Relaxed structures: BaAl2

One point defect at a time was put into BaAl2: Al vacancy; Ba vacancy; C interstitial. The perfect cell has 24 atoms. Its lattice was held, and the atoms relaxed.

A neutral Al vacancy in BaAl2 (Fd-3m), 24-atom cell, relaxed in r2SCAN:
{"group": "R-3m", "cell": {"a": 12.037, "c": 14.742}, "sites": [["Al", "9d", 0, 0.5, 0.5], ["Al", "18f", 0, 0.252, 0], ["Al", "18h", 0.0843, 0.1687, 0.6809], ["Ba", "6c", 0, 0, 0.117], ["Ba", "18h", 0.0086, 0.5043, 0.1251]]}

A neutral Al vacancy in BaAl2 (Fd-3m), 24-atom cell, relaxed in PBEsol:
{"group": "R-3m", "cell": {"a": 11.869, "c": 14.536}, "sites": [["Al", "9d", 0, 0.5, 0.5], ["Al", "18f", 0, 0.2524, 0], ["Al", "18h", 0.083, 0.166, 0.679], ["Ba", "6c", 0, 0, 0.1171], ["Ba", "18h", 0.0078, 0.5039, 0.1251]]}

A neutral Ba vacancy in BaAl2 (Fd-3m), 24-atom cell, relaxed in r2SCAN:
{"group": "P-43m", "cell": {"a": 8.511}, "sites": [["Al", "4e", 0.1262, 0.1262, 0.1262], ["Al", "12i", 0.1247, 0.3756, 0.3756], ["Ba", "3d", 0, 0, 0.5], ["Ba", "4e", 0.2607, 0.2607, 0.7393]]}

A neutral Ba vacancy in BaAl2 (Fd-3m), 24-atom cell, relaxed in PBEsol:
{"group": "P-43m", "cell": {"a": 8.393}, "sites": [["Al", "4e", 0.1258, 0.1258, 0.1258], ["Al", "12i", 0.1252, 0.3756, 0.3756], ["Ba", "3d", 0, 0, 0.5], ["Ba", "4e", 0.2601, 0.2601, 0.7399]]}

A neutral C interstitial in BaAl2 (Fd-3m), 24-atom cell, relaxed in r2SCAN:
25
Lattice="8.5115 0 0 0 -8.5115 0 0 0 -8.5115" pbc="T T T"
Ba 4.163 -8.487 -8.487
Ba 8.419 -4.231 -8.486
Al 0.931 -7.446 -7.446
Al 3.123 -5.254 -7.446
Al 5.204 -3.207 -7.446
Al 7.396 -1.016 -7.446
Ba 6.333 -6.318 -6.318
Ba 1.995 -2.144 -6.318
Al 1.137 -5.46 -5.46
Al 7.191 -3.002 -5.459
Al 3.123 -7.446 -5.254
Al 5.204 -1.016 -5.254
Ba 8.419 -8.486 -4.231
Ba 4.164 -4.231 -4.231
C 8.42 -4.232 -4.232
Al 5.204 -7.446 -3.207
Al 3.123 -1.016 -3.208
Al 7.191 -5.459 -3.002
Al 1.136 -3.003 -3.003
Ba 1.995 -6.318 -2.144
Ba 6.332 -2.144 -2.144
Al 7.396 -7.446 -1.016
Al 5.204 -5.254 -1.016
Al 3.123 -3.208 -1.016
Al 0.931 -1.016 -1.016

A neutral C interstitial in BaAl2 (Fd-3m), 24-atom cell, relaxed in PBEsol:
25
Lattice="8.3925 0 0 0 -8.3925 0 0 0 -8.3925" pbc="T T T"
Ba 4.105 -8.368 -8.368
Ba 8.302 -4.172 -8.367
Al 0.933 -7.345 -7.345
Al 3.083 -5.196 -7.345
Al 5.129 -3.147 -7.345
Al 7.277 -0.998 -7.345
Ba 6.251 -6.223 -6.223
Ba 1.961 -2.12 -6.224
Al 1.117 -5.379 -5.379
Al 7.095 -2.964 -5.378
Al 3.083 -7.345 -5.196
Al 5.129 -0.998 -5.196
Ba 8.302 -8.367 -4.172
Ba 4.106 -4.172 -4.172
C 8.301 -4.173 -4.173
Al 5.129 -7.345 -3.147
Al 3.082 -0.999 -3.148
Al 7.095 -5.378 -2.964
Al 1.115 -2.966 -2.966
Ba 1.961 -6.224 -2.12
Ba 6.25 -2.12 -2.12
Al 7.277 -7.345 -0.998
Al 5.129 -5.196 -0.998
Al 3.082 -3.148 -0.999
Al 0.933 -0.999 -0.999
